Monoclinic NaO2F2 from first principles

This crystal was derived from RbO2F2 (C2/m) by replacing Rb by Na.

How was it computed?
The geometry is from PBEsol (our DFT code, 420 eV cutoff) under symmetry constraints. Values from the hybrid HSE06 (our DFT code) follow a separate relaxation.

Computing times, on virtual CPUs of a shared AMD EPYC server
Method | k-points | One run
PBEsol (our DFT code) | 11×11×6 | 22 s on 1 CPU
HSE06 (our DFT code) | 9×9×5 | 47 s on 2 CPUs
One run is the wall time to compute the 5-atom cell from scratch, at fixed geometry with those k-points, plus any analysis of its bands, orbitals and charges, which differs between methods.

HSE06 tends to make a metal's bands too wide and its moments too large, so a GGA is often nearer to measurement. The density of states is a broadened average over interpolated bands, and can be 20% or more from the value at the Fermi level itself.

Where are the atoms?
data_NaO2F2
_symmetry_space_group_name_H-M 'C2/m'
_symmetry_Int_Tables_number 12
_cell_length_a 5.757
_cell_length_b 3.635
_cell_length_c 6.331
_cell_angle_alpha 90
_cell_angle_beta 94.83
_cell_angle_gamma 90
loop_
_atom_site_label
_atom_site_fract_x
_atom_site_fract_y
_atom_site_fract_z
O1 0.4009 0 0.5139
F1 0.6751 0 0.1828
Na1 0 0 0

What does the calculation predict?
Formation energy (eV/atom): PBEsol gives −1.088, HSE06 gives −0.805
Volume per atom (Å³): PBEsol gives 13.20, HSE06 gives 12.98
Density of states at E_F (states/eV per atom): PBEsol gives 0.43, HSE06 gives 0.30
Highest phonon at Γ (cm⁻¹): PBEsol gives 1629, HSE06 gives 1826

It has no band gap in PBEsol, and the states at the Fermi level are mainly O p. It has none in HSE06 either. Local-orbital AM05 in the program SIESTA disagrees on the volume per atom, giving 14.23 Å³. r2SCAN in our DFT code has no result, as it relaxes the parent to another structure. MS0 in the program VASP has no result, as its relaxation didn't settle in 14 steps.

What is known of its stability?
At 0 K, PBEsol finds it unstable against strain, though local-orbital AM05 in the program SIESTA finds no imaginary vibration at the zone centre.